Relaxed structures: Al2AsSb

One point defect at a time was put into Al2AsSb: Al vacancy (next to 1 As and 3 Sb); As-on-Sb antisite; H interstitial. The perfect cell has 28 atoms. Its lattice was held, and the atoms relaxed.

A neutral Al vacancy (next to 1 As and 3 Sb) in Al2AsSb (R3m), 28-atom cell, relaxed in r2SCAN:
{"group": "R3", "cell": {"a": 11.088, "c": 20.585}, "sites": [["Al", "3a", 0, 0, 0.4938], ["Al", "9b", 0.0463, 0.8158, 0.1609], ["Al", "9b", 0.0605, 0.8107, 0.6717], ["Al", "9b", 0.1431, 0.4187, 0.0064], ["Al", "9b", 0.1454, 0.4312, 0.4949], ["As", "3a", 0, 0, 0.1207], ["As", "9b", 0.0495, 0.8085, 0.7913], ["As", "9b", 0.1415, 0.4268, 0.1264], ["Sb", "3a", 0, 0, 0.6244], ["Sb", "9b", 0.0562, 0.8128, 0.2915], ["Sb", "9b", 0.1713, 0.4682, 0.6254]]}

A neutral As-on-Sb antisite in Al2AsSb (R3m), 28-atom cell, relaxed in r2SCAN:
{"group": "R3", "cell": {"a": 11.088, "c": 20.585}, "sites": [["Al", "3a", 0, 0, 0.4341], ["Al", "3a", 0, 0, 0.9301], ["Al", "9b", 0.0442, 0.8197, 0.0981], ["Al", "9b", 0.0468, 0.8083, 0.5893], ["Al", "9b", 0.1425, 0.4291, 0.9238], ["Al", "9b", 0.1456, 0.4287, 0.4348], ["As", "3a", 0, 0, 0.053], ["As", "3a", 0, 0, 0.5538], ["As", "9b", 0.0465, 0.811, 0.2188], ["As", "9b", 0.1445, 0.4305, 0.5553], ["Sb", "9b", 0.0508, 0.8094, 0.7192], ["Sb", "9b", 0.1423, 0.4255, 0.0536]]}

A neutral H interstitial in Al2AsSb (R3m), 28-atom cell, relaxed in r2SCAN:
29
Lattice="-1.2098 -6.2862 -6.8616 6.0489 2.0954 -6.8616 4.8391 -4.1908 6.8616" pbc="T T T"
As 4.842 -4.246 -11.093
Sb 3.603 -6.238 -7.67
Sb 7.199 -4.207 -7.686
Sb 3.589 -2.097 -7.641
Al 9.631 -8.306 -6.699
Al 6.056 -6.353 -6.68
Al 2.329 -4.174 -6.633
Al 6.028 -2.087 -6.649
As 6.087 -6.317 -4.219
As 2.444 -4.23 -4.182
As 5.993 -2.12 -4.201
Al 8.515 -2.172 -3.9
Al 1.214 -6.314 -3.484
Al 4.861 -4.233 -3.496
Al 4.824 -0.024 -3.473
Al 4.858 -8.363 -3.388
Al 8.487 -6.377 -3.437
Al 1.282 -2.136 -3.422
Sb 8.469 -2.084 -1.005
Sb 4.889 -4.155 -0.833
Sb 1.223 -2.059 -0.762
Sb 4.715 -8.178 -0.722
Al 7.304 -4.118 0.205
Al 3.66 -2.078 0.229
Al 3.424 -5.923 0.453
H 2.562 -4.434 1.214
As 7.249 -4.184 2.673
As 3.692 -2.065 2.673
As 3.73 -6.452 2.81

A neutral H interstitial in Al2AsSb (R3m), 28-atom cell, relaxed in PBE:
29
Lattice="-1.2201 -6.34 -6.9155 6.1007 2.1133 -6.9155 4.8805 -4.2267 6.9155" pbc="T T T"
As 4.882 -4.281 -11.179
Sb 3.634 -6.299 -7.724
Sb 7.258 -4.25 -7.745
Sb 3.627 -2.117 -7.696
Al 9.711 -8.375 -6.753
Al 6.108 -6.418 -6.732
Al 2.349 -4.213 -6.69
Al 6.091 -2.108 -6.697
As 6.138 -6.372 -4.249
As 2.463 -4.265 -4.215
As 6.043 -2.136 -4.228
Al 8.584 -2.184 -3.944
Al 1.223 -6.365 -3.51
Al 8.559 -6.431 -3.46
Al 4.9 -4.27 -3.523
Al 4.862 -0.022 -3.495
Al 4.903 -8.435 -3.409
Al 1.292 -2.153 -3.448
Sb 8.544 -2.104 -1.024
Sb 4.937 -4.195 -0.838
Sb 1.232 -2.075 -0.768
Sb 4.753 -8.244 -0.723
Al 7.376 -4.152 0.206
Al 3.688 -2.107 0.234
Al 3.454 -5.978 0.446
H 2.573 -4.453 1.205
As 7.311 -4.219 2.695
As 3.724 -2.081 2.699
As 3.757 -6.499 2.828
